Computed properties of Hf2TiVSe8 (Pm)

This crystal was modelled from Hf2TiVO8 (Pm; itself made from TiO2 by substitution) by replacing O by Se.

Method
We optimised the atoms and lattice with plane-wave PBE in VASP, keeping the symmetry. We then ran r2SCAN (VASP) on the result.

Computing times, on virtual CPUs of a shared server
Method | k-points | One run
PBE (VASP) | 4×6×3 | 4.4 min on 6 CPUs
r2SCAN (VASP) | 4×6×3 | 6.8 min on 12 CPUs
One run is the wall time to compute the 12-atom cell from scratch, at fixed geometry with those k-points, plus any analysis of its bands, orbitals and charges, which differs between methods.

An atom moved by 1.8 Å as the cell relaxed, so its bonds may not be those that it was built with. The cell's proportions changed by 57% as it relaxed. A machine-learned potential finds that this structure, once disturbed, distorts and gains at least 21 meV per atom. The density of states is a broadened average over interpolated bands, and can be 20% or more from the value at the Fermi level itself. The spins were started parallel, and another order may lie lower.

Structure
The crystal is monoclinic (Pm). Its primitive cell in POSCAR format:
Hf2TiVSe8
1.0
5.2861 0 -0.0106
0 5.1778 0
0.0305 0 11.2467
Se Ti V Hf
8 1 1 2
Direct
0.4928 0.5 0.8985
0.0127 0 0.8657
0.9882 0.5 0.1357
0.5125 0 0.0972
0.0256 0.5 0.6083
0.4891 0 0.662
0.5047 0.5 0.3436
0.9627 0 0.3919
0.4413 0.5 0.1171
0.5792 0 0.8826
0.9672 0 0.6266
0.0239 0.5 0.3707

Properties
Method | Formation energy (eV/atom) | Spin moment per atom (μB) | Volume per atom (Å³) | Density of states within 0.4 eV of E_F (states/eV per atom)
PBE | −0.901 | 0.08 | 25.65 | 0.37
r2SCAN | n/a | 0.08 | n/a | 0.27

It has no band gap in PBE, and the states at the Fermi level are mainly V d. Local-orbital PBE in the program CP2K has no result, as it didn't converge within the allowed steps.